Relaxed structures: Al3PAsSb

In Al3PAsSb, one P atom in 4 was replaced by Se or Sn. All runs used one cell of 24 atoms, in which the atoms and the lattice relaxed.

Se substituting for P in Al3PAsSb (P3m1), 1 in 4, spin-polarized, relaxed in r2SCAN (VASP):
{"group": "P3m1", "cell": {"a": 8.235, "c": 9.975}, "sites": [["Al", "1a", 0, 0, 0.3221], ["Al", "1b", "1/3", "2/3", 0.6827], ["Al", "1c", "2/3", "1/3", 0.0071], ["Al", "3d", 0.0016, 0.5008, 0.3116], ["Al", "3d", 0.1785, 0.357, 0.0024], ["Al", "3d", 0.3347, 0.1673, 0.6834], ["As", "1c", "2/3", "1/3", 0.7603], ["As", "3d", 0.1666, 0.3331, 0.7579], ["P", "3d", 0.5006, 0.0012, 0.0747], ["Sb", "1b", "1/3", "2/3", 0.4162], ["Sb", "3d", 0.3365, 0.1682, 0.4161], ["Se", "1a", 0, 0, 0.0733]]}

Se substituting for P in Al3PAsSb (P3m1), 1 in 4, spin-polarized, relaxed in PBEsol (GPAW):
{"group": "P3m1", "cell": {"a": 8.226, "c": 9.95}, "sites": [["Al", "1a", 0, 0, 0.3226], ["Al", "1b", "1/3", "2/3", 0.683], ["Al", "1c", "2/3", "1/3", 0.0076], ["Al", "3d", 0.0019, 0.501, 0.3121], ["Al", "3d", 0.1781, 0.3563, 0.003], ["Al", "3d", 0.3347, 0.1674, 0.6827], ["As", "1c", "2/3", "1/3", 0.76], ["As", "3d", 0.1664, 0.3328, 0.7575], ["P", "3d", 0.5009, 0.0018, 0.0745], ["Sb", "1b", "1/3", "2/3", 0.4168], ["Sb", "3d", 0.3367, 0.1684, 0.416], ["Se", "1a", 0, 0, 0.0726]]}

Sn substituting for P in Al3PAsSb (P3m1), 1 in 4, relaxed in r2SCAN (VASP):
{"group": "P3m1", "cell": {"a": 8.208, "c": 10.208}, "sites": [["Al", "1a", 0, 0, 0.3293], ["Al", "1b", "1/3", "2/3", 0.6715], ["Al", "1c", "2/3", "1/3", 0.0061], ["Al", "3d", 0.1746, 0.3492, 0.9995], ["Al", "3d", 0.3361, 0.1681, 0.6871], ["Al", "3d", 0.5003, 0.0007, 0.3054], ["As", "1c", "2/3", "1/3", 0.7664], ["As", "3d", 0.1697, 0.3394, 0.7558], ["P", "3d", 0.5002, 0.0005, 0.0736], ["Sb", "1b", "1/3", "2/3", 0.4102], ["Sb", "3d", 0.3422, 0.1711, 0.4247], ["Sn", "1a", 0, 0, 0.0783]]}

Sn substituting for P in Al3PAsSb (P3m1), 1 in 4, relaxed in PBEsol (GPAW):
{"group": "P3m1", "cell": {"a": 8.193, "c": 10.192}, "sites": [["Al", "1a", 0, 0, 0.3299], ["Al", "1b", "1/3", "2/3", 0.67], ["Al", "1c", "2/3", "1/3", 0.0067], ["Al", "3d", 0.1745, 0.3491, 0.9998], ["Al", "3d", 0.3361, 0.1681, 0.6867], ["Al", "3d", 0.5005, 0.001, 0.3056], ["As", "1c", "2/3", "1/3", 0.7666], ["As", "3d", 0.1698, 0.3397, 0.7557], ["P", "3d", 0.5004, 0.0007, 0.0733], ["Sb", "1b", "1/3", "2/3", 0.4098], ["Sb", "3d", 0.3426, 0.1713, 0.4251], ["Sn", "1a", 0, 0, 0.0784]]}
